Relaxed structures: ThGe2

The amount of Ba in ThGe2 was varied, by putting it in place of one Th atom in cells of 30 and 12 atoms. In each cell the atoms and the lattice relaxed.

Ba substituting for Th in ThGe2 (Cmmm), 10% Ba, relaxed in r2SCAN:
30
Lattice="-8.0258 0 4.1793 -4.0027 0 -8.3388 2.0014 -8.5981 4.1694" pbc="T T T"
Th -2.041 -6.227 -4.158
Ba -8.018 -2.336 -4.164
Th -4.002 -2.342 -4.166
Ge -2.003 -8.594 -2.084
Ge -3.993 -5.115 -2.051
Ge -2.003 -3.513 -2.084
Ge -8.018 -5.111 -2.02
Ge -10.065 -3.571 -2.027
Ge -5.973 -3.593 -2.033
Ge -8.139 -8.545 0.019
Ge -3.894 -8.545 -0.007
Th -6.016 -6.323 0.006
Th -1.966 -6.227 -0.01
Th -8.019 -2.336 0.023
Th -4.014 -2.336 -0.011
Th -0.005 -2.342 -0.002
Ge -4.015 -5.111 2.031
Ge -6.059 -3.593 2.044
Ge -1.968 -3.571 2.039
Ge -2.035 -8.577 2.073
Ge -8.039 -5.115 2.063
Ge -0.002 -5.127 2.086
Ge -6.013 -8.542 2.218
Th -2.021 -6.2 4.149
Ge -7.995 -8.585 4.163
Ge -4.015 -8.578 4.175
Ge -0.034 -8.585 4.188
Th -6.009 -6.2 4.201
Ge -2.017 -8.542 6.133
Ge -5.995 -8.577 6.278

Ba substituting for Th in ThGe2 (Cmmm), 10% Ba, relaxed in PBEsol:
30
Lattice="-8.0127 0 4.145 -3.9995 0 -8.2767 1.9998 -8.3669 4.1383" pbc="T T T"
Th -2.038 -6.03 -4.126
Ba -8.007 -2.303 -4.134
Th -3.996 -2.312 -4.132
Ge -2.001 -8.365 -2.069
Ge -2.001 -3.388 -2.069
Ge -8.009 -5.017 -2.012
Ge -3.995 -5.012 -2.039
Ge -5.975 -3.458 -2.024
Ge -10.043 -3.431 -2.022
Ge -8.099 -8.315 0.016
Ge -3.916 -8.315 -0.008
Th -6.007 -6.104 0.004
Th -1.964 -6.03 -0.011
Th -8.008 -2.307 0.021
Th -4.007 -2.307 -0.013
Th -0.006 -2.312 -0.005
Ge -8.02 -5.012 2.047
Ge -4.006 -5.017 2.02
Ge -6.04 -3.458 2.032
Ge -1.972 -3.431 2.03
Ge -2.019 -8.346 2.059
Ge -0.001 -5.007 2.07
Ge -6.004 -8.313 2.166
Ge -7.989 -8.356 4.137
Ge -4.008 -8.352 4.142
Ge -0.027 -8.356 4.148
Th -2.014 -6.011 4.121
Th -6.002 -6.011 4.164
Ge -2.011 -8.313 6.119
Ge -5.996 -8.346 6.226

Ba substituting for Th in ThGe2 (Cmmm), 25% Ba, relaxed in r2SCAN:
12
Lattice="-4.045 -0.0003 4.2334 4.045 0.0003 4.2334 2.0231 8.7566 0" pbc="T T T"
Ge -0.002 0.097 1.866
Ge 2.023 3.496 2.127
Ge -0.002 5.034 2.159
Ge -2.252 0.073 4.233
Ge 2.251 0.095 4.233
Th -0.013 2.282 4.233
Th 4.056 2.568 4.233
Th -2.024 6.285 4.233
Ba 2.037 6.47 4.233
Ge 2.023 3.496 6.339
Ge -0.002 5.034 6.308
Ge -0.002 0.097 6.601

Ba substituting for Th in ThGe2 (Cmmm), 25% Ba, relaxed in PBEsol:
12
Lattice="-4.0221 -0.0007 4.1847 4.0221 0.0007 4.1847 2.0125 8.5483 0" pbc="T T T"
Ge -0.003 0.093 1.894
Ge 2.012 3.382 2.102
Ge 0 4.945 2.138
Ge -2.199 0.063 4.185
Ge 2.198 0.092 4.185
Th -0.016 2.279 4.185
Th 4.037 2.517 4.185
Th -2.018 6.125 4.185
Ba 2.031 6.278 4.185
Ge 0 4.945 6.232
Ge 2.012 3.382 6.267
Ge -0.003 0.093 6.476
